Relaxed structures: La3Tl

In La3Tl, every La atom was replaced by Sc, Pr or Nd. Each began in the structure of La3Tl, and the atoms and the lattice relaxed within its symmetry.

Nd3Tl (Pm-3m), spin-polarized, relaxed in PBE (VASP):
{"group": "Pm-3m", "cell": {"a": 4.989}, "sites": [["Nd", "3c", 0, 0.5, 0.5], ["Tl", "1a", 0, 0, 0]]}

Pr3Tl (Pm-3m), held on the lattice of La3Tl, spin-polarized, relaxed in PBE (VASP):
{"group": "Pm-3m", "cell": {"a": 5.083}, "sites": [["Pr", "3c", 0, 0.5, 0.5], ["Tl", "1a", 0, 0, 0]]}
